Relaxed structures: Mg3Ga

Films of Mg3Ga with (11-20) faces were cut to different thicknesses. Each has the bulk's composition, and bare surfaces. The in-plane lattice was held at the bulk's, and all atoms relaxed.

Mg3Ga (P-6m2), relaxed in r2SCAN:
{"group": "P-6m2", "cell": {"a": 3.165, "c": 9.63}, "sites": [["Ga", "1b", 0, 0, 0.5], ["Mg", "1a", 0, 0, 0], ["Mg", "2h", "1/3", "2/3", 0.2658]]}

Mg3Ga (P-6m2), relaxed in PBEsol:
{"group": "P-6m2", "cell": {"a": 3.142, "c": 9.713}, "sites": [["Ga", "1b", 0, 0, 0.5], ["Mg", "1a", 0, 0, 0], ["Mg", "2h", "1/3", "2/3", 0.2647]]}

The (11-20) surface of Mg3Ga (P-6m2), 4.8 Å film, relaxed in r2SCAN:
12
Lattice="9.6301 0 0 0 5.4809 0 0 0 16.1756" pbc="T T F"
Mg 2.642 0.957 6.534
Mg 6.988 0.957 6.534
Mg 0 2.771 6.564
Ga 4.815 2.647 6.692
Mg 0 0.014 8.088
Mg 2.543 3.686 8.088
Mg 7.088 3.686 8.088
Ga 4.815 5.354 8.088
Ga 4.815 2.647 9.483
Mg 2.642 0.957 9.641
Mg 6.988 0.957 9.641
Mg 0 2.771 9.611

The (11-20) surface of Mg3Ga (P-6m2), 4.8 Å film, relaxed in PBEsol:
12
Lattice="9.712 0 0 0 5.4429 0 0 0 16.1756" pbc="T T F"
Mg 2.669 0.941 6.526
Mg 7.043 0.941 6.526
Mg 0 2.756 6.561
Ga 4.856 2.633 6.697
Mg 0 0.018 8.088
Mg 2.564 3.66 8.088
Mg 7.148 3.66 8.088
Ga 4.856 5.333 8.088
Ga 4.856 2.633 9.478
Mg 2.669 0.941 9.65
Mg 7.043 0.941 9.65
Mg 0 2.756 9.614

The (11-20) surface of Mg3Ga (P-6m2), 6.4 Å film, relaxed in r2SCAN:
16
Lattice="9.6301 0 0 0 5.4809 0 0 0 17.7634" pbc="T T F"
Mg 0 2.779 6.543
Mg 2.579 0.979 6.561
Mg 7.051 0.979 6.561
Ga 4.815 2.539 6.819
Mg 0 0.037 7.998
Mg 2.542 3.692 8.041
Mg 7.088 3.692 8.041
Ga 4.815 5.398 8.136
Ga 4.815 2.658 9.627
Mg 2.542 0.952 9.722
Mg 7.088 0.952 9.722
Mg 0 2.778 9.766
Ga 4.815 5.279 10.944
Mg 0 0.039 11.221
Mg 2.579 3.719 11.203
Mg 7.051 3.719 11.203

The (11-20) surface of Mg3Ga (P-6m2), 6.4 Å film, relaxed in PBEsol:
16
Lattice="9.712 0 0 0 5.4429 0 0 0 17.7634" pbc="T T F"
Mg 2.593 0.962 6.547
Mg 7.119 0.962 6.547
Mg 0 2.771 6.534
Ga 4.856 2.53 6.816
Mg 0 0.046 8.006
Mg 2.545 3.664 8.04
Mg 7.167 3.664 8.04
Ga 4.856 5.358 8.134
Ga 4.856 2.637 9.629
Mg 2.545 0.943 9.723
Mg 7.167 0.943 9.723
Mg 0 2.767 9.758
Ga 4.856 5.251 10.947
Mg 0 0.049 11.229
Mg 2.593 3.683 11.216
Mg 7.119 3.683 11.216

The (11-20) surface of Mg3Ga (P-6m2), 7.9 Å film, relaxed in r2SCAN:
20
Lattice="9.6301 0 0 0 5.4809 0 0 0 19.3512" pbc="T T F"
Mg 0 2.807 6.432
Mg 2.457 0.965 6.541
Mg 7.173 0.965 6.541
Ga 4.815 5.08 7.275
Ga 4.815 2.292 7.402
Mg 2.449 3.692 8
Mg 7.181 3.692 8
Mg 0 0.047 8.102
Mg 3.096 0.964 9.676
Mg 6.534 0.964 9.676
Mg 0 2.681 9.676
Ga 4.815 3.811 9.676
Mg 0 0.047 11.249
Mg 2.449 3.692 11.352
Mg 7.181 3.692 11.352
Ga 4.815 2.292 11.949
Ga 4.815 5.08 12.077
Mg 2.457 0.965 12.81
Mg 7.173 0.965 12.81
Mg 0 2.807 12.92

The (11-20) surface of Mg3Ga (P-6m2), 7.9 Å film, relaxed in PBEsol:
20
Lattice="9.712 0 0 0 5.4429 0 0 0 19.3512" pbc="T T F"
Mg 0 2.812 6.431
Mg 2.459 0.947 6.528
Mg 7.253 0.947 6.528
Ga 4.856 5.038 7.238
Ga 4.856 2.286 7.327
Mg 2.47 3.665 8.012
Mg 7.242 3.665 8.012
Mg 0 0.053 8.113
Mg 3.181 0.959 9.676
Mg 6.531 0.959 9.676
Mg 0 2.671 9.676
Ga 4.856 3.759 9.676
Mg 0 0.053 11.238
Mg 2.47 3.665 11.339
Mg 7.242 3.665 11.339
Ga 4.856 2.286 12.024
Ga 4.856 5.038 12.114
Mg 2.459 0.947 12.824
Mg 7.253 0.947 12.824
Mg 0 2.812 12.921

The (11-20) surface of Mg3Ga (P-6m2), 9.5 Å film, relaxed in r2SCAN:
24
Lattice="9.6301 0 0 0 5.4809 0 0 0 20.939" pbc="T T F"
Mg 2.495 0.948 6.445
Mg 7.136 0.948 6.445
Mg 0 2.775 6.484
Ga 4.815 2.516 6.782
Ga 4.815 5.242 7.534
Mg 0 0.031 8.044
Mg 2.493 3.673 7.988
Mg 7.138 3.673 7.988
Ga 4.815 3.037 9.53
Mg 2.759 0.915 9.595
Mg 6.871 0.915 9.595
Mg 0 2.73 9.728
Mg 0 5.471 11.211
Mg 2.759 3.655 11.344
Mg 6.871 3.655 11.344
Ga 4.815 0.297 11.409
Mg 0 2.771 12.895
Mg 2.493 0.933 12.951
Mg 7.138 0.933 12.951
Ga 4.815 2.502 13.405
Ga 4.815 5.256 14.157
Mg 0 0.035 14.455
Mg 2.495 3.689 14.494
Mg 7.136 3.689 14.494

The (11-20) surface of Mg3Ga (P-6m2), 9.5 Å film, relaxed in PBEsol:
24
Lattice="9.712 0 0 0 5.4429 0 0 0 20.939" pbc="T T F"
Mg 2.569 0.959 6.489
Mg 7.143 0.959 6.489
Mg 0 2.744 6.476
Ga 4.856 2.528 6.966
Ga 4.856 5.298 7.915
Mg 0 0.03 7.997
Mg 2.527 3.664 8.034
Mg 7.185 3.664 8.034
Mg 2.626 0.929 9.636
Mg 7.086 0.929 9.636
Mg 0 2.748 9.692
Ga 4.856 2.764 9.752
Mg 0 0.027 11.247
Ga 4.856 0.042 11.187
Mg 2.626 3.65 11.303
Mg 7.086 3.65 11.303
Mg 2.527 0.942 12.905
Mg 7.185 0.942 12.905
Mg 0 2.752 12.942
Ga 4.856 2.576 13.024
Ga 4.856 5.249 13.973
Mg 2.569 3.68 14.45
Mg 7.143 3.68 14.45
Mg 0 0.022 14.463
